Relaxed structures from a DFT study of interstitial O in CaF2 (Fm-3m)

They can include metastable forms and reference structures, such as a clean host or a free molecule. Learned potentials proposed many of the starting structures, and made any amorphous part.

A periodic cell (Ca20F40O, charge +2), relaxed in DD-RSH-CAM:
61
Lattice="-2.7192 5.4383 8.1575 8.1575 5.4383 2.7192 -8.1575 5.4383 -2.7192" pbc="T T T"
F -4.085 4.092 -1.339
F -4.24 6.859 -1.342
Ca -2.688 2.7 -0.007
Ca 0.011 5.431 0.023
Ca -0.329 10.461 0.019
Ca -5.356 5.286 0.114
Ca -2.8 8.036 0.06
F 1.39 1.52 1.131
F -6.822 6.769 1.121
F -4.125 9.487 1.349
F -4.021 4.019 1.39
F -1.327 4.019 1.372
F 1.443 4.046 1.355
F 4.189 4.224 1.403
F -4.101 6.715 1.39
F 1.381 6.836 1.371
F -1.494 9.34 1.437
F 1.283 9.636 1.389
F -1.34 6.72 1.476
Ca 2.762 5.479 2.718
Ca -5.453 8.159 2.675
Ca -2.773 10.875 2.734
Ca -0.108 2.806 2.838
Ca -2.716 5.417 2.768
Ca 0.002 8.109 2.802
F -4.059 6.867 4.038
F -1.363 4.105 4.126
F 1.347 4.053 4.067
F 6.896 6.68 4.106
F 1.405 6.757 4.091
F 4.137 6.788 4.067
F -6.819 9.541 4.086
F 1.373 9.47 4.099
F -9.581 9.648 4.102
F -4.147 9.566 4.055
F -1.379 9.56 4.062
F -4.148 12.239 4.104
F -1.407 12.271 4.086
F -1.328 6.832 4.357
Ca -2.809 8.3 5.308
Ca 0.101 5.356 5.385
Ca 2.758 8.148 5.434
Ca -0.006 10.915 5.381
Ca -2.772 13.552 5.44
Ca -5.489 10.887 5.46
F 1.481 9.657 6.735
F 1.341 12.288 6.704
F -3.925 6.7 6.75
F 1.237 6.882 6.801
F -4.065 9.469 6.795
F -1.282 9.466 6.778
F 4.114 9.534 6.812
F -1.387 12.256 6.804
F -4.15 12.152 6.865
F -1.283 6.935 7.199
Ca 2.785 10.974 8.096
Ca -0.001 13.607 8.146
O -2.104 7.217 8.229
Ca 0.335 8.512 8.151
F 3.97 9.335 9.483
F 1.428 12.3 9.465

A periodic cell (Ca20F40O, charge +1, net moment 1 μB), relaxed in DD-RSH-CAM:
61
Lattice="-2.7192 5.4383 8.1575 8.1575 5.4383 2.7192 -8.1575 5.4383 -2.7192" pbc="T T T"
F -4.058 4.055 -1.323
F -4.264 6.796 -1.344
Ca -2.698 2.681 0.012
Ca 0.01 5.431 0.023
Ca -2.793 8.087 0.013
Ca -5.341 5.311 0.106
O 0.383 1.982 0.336
F -6.797 6.8 1.181
F 1.273 1.592 1.254
F -1.414 9.435 1.345
F -4.021 4.028 1.386
F -1.347 4.064 1.412
F 1.4 4.11 1.408
F -4.087 6.749 1.394
F -1.358 6.771 1.372
F 1.373 6.863 1.373
F -4.104 9.487 1.354
F 1.34 9.675 1.366
Ca 2.738 5.451 2.72
Ca 0 8.147 2.744
Ca -5.435 8.165 2.719
Ca -2.741 10.843 2.743
Ca -2.71 5.451 2.76
Ca -0.113 2.862 2.906
F 1.344 4.093 4.13
F -4.07 6.814 4.089
F -1.343 6.815 4.09
F 1.381 6.793 4.089
F 4.103 6.769 4.068
F -9.556 9.49 4.091
F -6.807 9.535 4.106
F -4.084 9.499 4.095
F -1.349 9.535 4.068
F 1.389 9.491 4.081
F -4.058 12.198 4.087
F -1.36 12.271 4.13
F -1.391 4.139 4.167
F 6.791 6.747 4.2
Ca 2.776 8.131 5.434
Ca -2.69 8.165 5.423
Ca 0.002 10.905 5.395
Ca -2.755 13.541 5.445
Ca 0.041 5.468 5.472
Ca -5.439 10.839 5.454
F 1.429 9.592 6.727
F 1.348 12.264 6.728
F -4.048 6.713 6.803
F -1.198 6.846 6.77
F 1.449 6.839 6.821
F -4.041 9.453 6.828
F -1.305 9.549 6.785
F 4.095 9.508 6.799
F -4.151 12.175 6.82
F -1.38 12.233 6.825
Ca 0.188 8.32 8.031
Ca 2.735 10.908 8.114
Ca 0.012 13.6 8.148
Ca -2.89 16.038 8.059
F 3.995 9.396 9.468
F 1.389 9.545 9.489
F 1.381 12.242 9.486

A periodic cell (Ca20F40O, net moment 2 μB), relaxed in DD-RSH-CAM:
61
Lattice="-2.7192 5.4383 8.1575 8.1575 5.4383 2.7192 -8.1575 5.4383 -2.7192" pbc="T T T"
F -6.8 6.8 -1.402
Ca -2.719 2.718 -0.002
Ca -5.424 5.425 -0.014
Ca -2.718 8.157 -0.002
F -4.074 4.073 1.349
F -1.352 4.078 1.326
F 1.36 4.08 1.342
F -6.726 6.72 1.271
F 4.071 4.077 1.361
F -4.05 6.794 1.354
F -1.352 6.797 1.353
F 1.36 6.794 1.37
F 4.071 6.798 1.388
F -4.081 9.509 1.362
F -1.365 9.521 1.362
F 1.363 9.514 1.396
Ca 0.01 2.713 2.66
Ca -2.72 5.441 2.706
Ca 2.717 5.433 2.724
Ca 8.143 5.449 2.728
Ca -5.43 8.125 2.706
O -8.155 8.159 2.717
Ca -0.002 8.155 2.723
Ca -2.724 10.875 2.718
F -1.39 4.122 4.02
F 1.357 4.077 4.054
F -4.071 6.795 4.073
F -1.366 6.818 4.073
F 1.35 6.783 4.083
F 4.075 6.791 4.083
F 6.793 6.798 4.074
F -6.803 9.511 4.085
F -4.082 9.516 4.07
F -1.362 9.525 4.076
F 1.361 9.478 4.09
F -4.074 12.236 4.082
F -1.354 12.241 4.067
F -9.588 9.594 4.162
Ca -0.031 5.465 5.446
Ca 2.722 8.15 5.436
Ca -2.723 8.163 5.435
Ca 0.031 10.848 5.425
Ca -5.433 10.877 5.432
Ca -2.727 13.627 5.447
F -4.085 6.802 6.803
F -1.362 6.835 6.781
F 1.362 6.788 6.794
F -6.792 9.515 6.796
F -4.076 9.522 6.787
F -1.351 9.53 6.788
F 1.366 9.496 6.798
F 4.071 9.517 6.798
F -6.792 12.231 6.791
F -4.077 12.242 6.789
F -1.357 12.236 6.816
F 1.389 12.191 6.851
Ca 0.003 8.158 8.145
Ca -2.717 10.881 8.147
Ca 2.721 10.872 8.165
Ca -0.011 13.601 8.21
F 4.049 9.52 9.517

A periodic cell (Ca20F40O, charge -1, net moment 1 μB), relaxed in DD-RSH-CAM:
61
Lattice="-2.7192 5.4383 8.1575 8.1575 5.4383 2.7192 -8.1575 5.4383 -2.7192" pbc="T T T"
F -4.101 4.052 -1.368
O -6.883 6.722 -1.44
F -5.6 7.989 -0.159
Ca -2.76 2.7 -0.002
Ca -5.453 5.545 -0.012
Ca -2.836 8.123 -0.033
F -1.39 4.051 1.339
F 1.264 4.22 1.268
F -1.371 6.781 1.324
F 1.346 6.819 1.335
F -1.39 9.484 1.323
F 1.321 9.491 1.318
F -4.102 4.055 1.352
F -4.015 6.721 1.421
F 4.058 6.786 1.364
F -4.053 9.543 1.379
F -6.895 6.699 1.505
Ca -5.463 8.129 2.609
Ca 0.115 2.71 2.713
Ca 2.691 5.344 2.694
Ca -2.707 5.392 2.709
Ca -0.001 8.145 2.679
Ca -2.722 10.874 2.694
F -1.375 6.783 4.045
F 1.33 6.79 4.048
F 6.744 6.759 4.038
F -4.084 9.484 4.047
F 1.334 9.489 4.05
F -4.102 12.211 4.044
F -1.375 4.06 4.073
F 1.292 4.144 4.145
F -4.085 6.774 4.066
F 4.038 6.778 4.066
F -9.54 9.485 4.054
F -6.814 9.494 4.071
F -1.38 9.493 4.053
F -1.391 12.215 4.056
Ca -0.031 5.448 5.444
Ca -2.735 8.131 5.416
Ca 2.679 8.141 5.401
Ca -5.437 10.825 5.382
Ca -2.728 13.566 5.402
Ca -0.04 10.822 5.455
F -6.662 12.136 6.694
F -4.112 6.776 6.77
F -1.415 6.758 6.751
F 1.33 6.784 6.764
F -4.104 9.492 6.769
F -1.395 9.48 6.772
F 1.341 9.497 6.775
F 4.063 9.49 6.775
F -4.056 12.225 6.753
F -1.367 12.215 6.775
F 1.347 12.225 6.829
Ca -2.764 10.89 8.117
Ca 2.706 10.882 8.113
Ca -0.008 13.582 8.163
Ca -0.014 8.149 8.274
F 1.42 9.579 9.445
F 4.064 9.486 9.475
Ca 5.363 10.803 10.812

A periodic cell (Ca20F40O, charge -2), relaxed in DD-RSH-CAM:
61
Lattice="-2.7192 5.4383 8.1575 8.1575 5.4383 2.7192 -8.1575 5.4383 -2.7192" pbc="T T T"
Ca -8.146 5.453 -2.692
O -6.903 6.684 -1.464
Ca -5.55 5.609 -0.115
Ca -2.781 2.708 -0.005
Ca -2.878 8.159 -0.017
F -5.376 8.212 0.068
F -1.388 4.066 1.318
F 1.269 4.177 1.272
F 1.351 6.749 1.338
F -1.366 6.79 1.299
F 1.351 9.366 1.328
F -4.108 4.027 1.354
F -3.994 6.683 1.423
F 4.057 6.786 1.36
F -1.365 9.501 1.353
F -6.877 6.704 1.49
F -3.975 9.616 1.456
Ca -5.443 8.142 2.537
Ca 0.184 2.598 2.606
Ca 2.701 5.272 2.706
Ca -2.711 5.365 2.695
Ca -0.008 8.132 2.669
Ca -2.697 10.907 2.735
F -1.39 6.777 3.995
F 1.307 6.787 4.049
F 1.312 9.489 4.042
F -1.408 4.062 4.079
F 1.247 4.147 4.142
F -4.089 6.783 4.054
F 3.985 6.782 4.06
F 6.638 6.799 4.064
F -9.52 9.483 4.061
F -6.799 9.477 4.054
F -4.085 9.498 4.065
F -1.383 9.488 4.07
F -4.1 12.231 4.05
F -1.374 12.21 4.094
Ca -0.048 5.437 5.433
Ca -2.751 8.134 5.406
Ca 2.659 8.145 5.396
Ca -5.447 10.829 5.379
Ca -2.729 13.589 5.422
Ca -0.031 10.812 5.461
F -1.409 6.78 6.642
F -6.668 12.158 6.709
F -4.059 12.214 6.743
F -4.119 6.795 6.77
F 1.332 6.759 6.765
F -6.816 9.501 6.766
F -4.117 9.497 6.764
F -1.414 9.491 6.775
F 1.345 9.498 6.75
F 4.054 9.493 6.774
F -1.366 12.216 6.79
F 1.348 12.212 6.815
Ca -2.77 10.876 8.114
Ca 2.722 10.878 8.109
Ca 0.005 13.569 8.154
Ca -0.116 8.037 8.338
F 1.422 9.594 9.404
F 4.062 9.484 9.484

A periodic cell (Ca20F40O, charge +2, net moment 2 μB), relaxed in DD-RSH-CAM:
61
Lattice="-2.7192 5.4383 8.1575 8.1575 5.4383 2.7192 -8.1575 5.4383 -2.7192" pbc="T T T"
F -4.298 6.788 -1.382
Ca -2.653 2.711 -0.001
Ca -2.83 8.129 0.023
Ca -5.328 5.299 0.1
O 0.456 2.376 0.45
F 1.176 1.525 1.138
F -6.836 6.784 1.173
F 1.317 3.884 1.319
F 3.935 4.12 1.328
F -1.4 9.462 1.348
F -3.964 4.053 1.371
F -1.255 4.072 1.437
F 1.373 6.668 1.379
F -4.106 6.768 1.379
F -1.383 6.808 1.355
F -4.101 9.524 1.375
F 1.354 9.629 1.363
Ca 0.017 8.144 2.74
Ca -5.441 8.158 2.709
Ca -2.708 5.475 2.764
Ca 2.848 5.568 2.825
Ca -2.704 10.822 2.773
Ca -0.238 2.76 3.051
F 1.33 4.107 3.975
F -6.824 9.503 4.045
F -4.072 6.818 4.088
F -1.32 6.804 4.101
F 1.43 6.82 4.089
F 4.205 6.807 4.096
F -9.584 9.469 4.101
F -4.075 9.483 4.095
F -1.325 9.504 4.104
F 1.415 9.492 4.08
F -4.059 12.202 4.089
F -1.439 4.126 4.208
F 6.903 6.764 4.199
F -1.424 12.215 4.199
Ca 0.027 5.453 5.448
Ca -2.686 8.146 5.426
Ca 2.838 8.154 5.413
Ca -5.437 10.807 5.407
Ca 0.007 10.867 5.429
Ca -2.821 13.568 5.477
F 1.488 6.779 6.738
F 1.482 9.571 6.708
F 1.333 12.251 6.737
F -4.031 6.741 6.816
F -6.757 9.492 6.809
F -4.018 9.488 6.827
F 4.097 9.526 6.806
F -4.224 12.214 6.803
F -1.421 12.236 6.828
F -1.234 6.786 6.853
F -1.276 9.503 6.875
Ca 0.329 8.201 7.912
Ca 2.726 10.934 8.119
Ca -2.818 10.989 8.097
Ca -0.003 13.584 8.145
Ca -2.871 16.08 8.054
F 3.928 9.449 9.496
F 1.401 12.268 9.52

A periodic cell (Ca20F40O), relaxed in DD-RSH-CAM:
61
Lattice="-2.7192 5.4383 8.1575 8.1575 5.4383 2.7192 -8.1575 5.4383 -2.7192" pbc="T T T"
F -4.094 4.024 -1.354
O -6.651 6.962 -1.209
F -5.832 7.772 -0.396
Ca -2.721 2.683 -0.016
Ca -5.402 5.373 0.035
Ca -2.77 8.107 -0.039
F 1.289 4.231 1.287
F 1.336 6.88 1.335
F -4.118 9.481 1.322
F -1.403 9.475 1.313
F 1.323 9.609 1.326
F -4.079 4.032 1.359
F -1.401 4.052 1.36
F -4.079 6.741 1.367
F -1.384 6.776 1.35
F 4.059 6.771 1.361
F -6.878 6.726 1.483
Ca -2.735 5.423 2.718
Ca 2.687 5.419 2.684
Ca -5.476 8.124 2.691
Ca -0.017 8.154 2.698
Ca -2.736 10.841 2.684
Ca -0.062 2.764 2.76
F 1.348 6.774 4.046
F 6.86 6.756 4.041
F -4.086 9.477 4.044
F -1.377 9.507 4.044
F 1.358 9.468 4.047
F -4.106 12.197 4.047
F -1.415 12.236 4.041
F -1.399 4.087 4.087
F 1.303 4.087 4.096
F -4.093 6.776 4.061
F -1.37 6.793 4.093
F 4.093 6.762 4.059
F -9.551 9.483 4.052
F -6.818 9.509 4.07
Ca -0.018 5.437 5.444
Ca -2.737 8.137 5.422
Ca 2.711 8.121 5.406
Ca -5.434 10.832 5.399
Ca -0.037 10.853 5.427
Ca -2.751 13.56 5.409
F 1.356 9.517 6.746
F -6.68 12.144 6.716
F -4.103 6.762 6.763
F 1.334 6.803 6.75
F -4.091 9.488 6.778
F -1.371 9.482 6.754
F 4.056 9.489 6.777
F -4.058 12.22 6.77
F -1.367 12.215 6.77
F 1.342 12.233 6.834
F -1.396 6.762 6.86
Ca 0.038 8.197 8.095
Ca -2.751 10.889 8.127
Ca 2.694 10.871 8.122
Ca -0.013 13.59 8.148
F 1.366 9.517 9.458
F 4.045 9.479 9.479
Ca 5.351 10.784 10.791

A periodic cell (Ca20F40O, net moment 2 μB), relaxed in DD-RSH-CAM:
61
Lattice="-2.7192 5.4383 8.1575 8.1575 5.4383 2.7192 -8.1575 5.4383 -2.7192" pbc="T T T"
Ca -8.12 5.428 -2.707
F -4.102 4.075 -1.353
F -6.722 6.719 -1.263
O -0.001 2.717 0.002
Ca -2.729 2.753 -0.009
Ca -5.42 5.417 0.028
Ca -0.036 5.449 -0.008
Ca -2.718 8.168 0
F -1.365 6.815 1.35
F -4.077 9.525 1.349
F -4.082 4.075 1.375
F -1.406 4.125 1.43
F 1.358 4.076 1.379
F -6.801 6.795 1.405
F -4.076 6.802 1.369
F 1.356 6.777 1.356
F 4.087 6.8 1.369
F -1.352 9.529 1.357
F 1.356 9.484 1.366
Ca -2.726 5.448 2.737
Ca 2.725 5.441 2.717
Ca -5.438 8.157 2.722
Ca 0.003 8.153 2.715
Ca -2.72 10.883 2.712
Ca 0.008 2.706 2.78
F -4.075 9.519 4.038
F -1.354 4.074 4.106
F 1.369 4.072 4.081
F -4.087 6.802 4.081
F -1.364 6.802 4.056
F 1.367 6.792 4.075
F 4.083 6.809 4.071
F 6.797 6.8 4.102
F -9.51 9.5 4.094
F -6.799 9.513 4.075
F -1.36 9.52 4.069
F 1.358 9.511 4.091
F -4.075 12.241 4.072
F -1.358 12.233 4.094
Ca 0.009 5.428 5.425
Ca -2.726 8.17 5.382
Ca 2.72 8.158 5.44
Ca -5.455 10.898 5.416
Ca 0.001 10.87 5.45
Ca -2.721 13.6 5.447
F -1.311 6.751 6.732
F -4.153 9.595 6.706
F -4.076 6.8 6.783
F 1.364 6.802 6.788
F -1.358 9.515 6.779
F 1.357 9.507 6.811
F 4.073 9.521 6.807
F -6.773 12.24 6.796
F -1.364 12.224 6.806
F 1.36 12.228 6.814
F -4.073 12.269 6.797
Ca 0.011 8.124 8.171
Ca 2.715 10.874 8.165
Ca 0 13.585 8.163
F 1.353 9.515 9.512
F 4.084 9.537 9.525
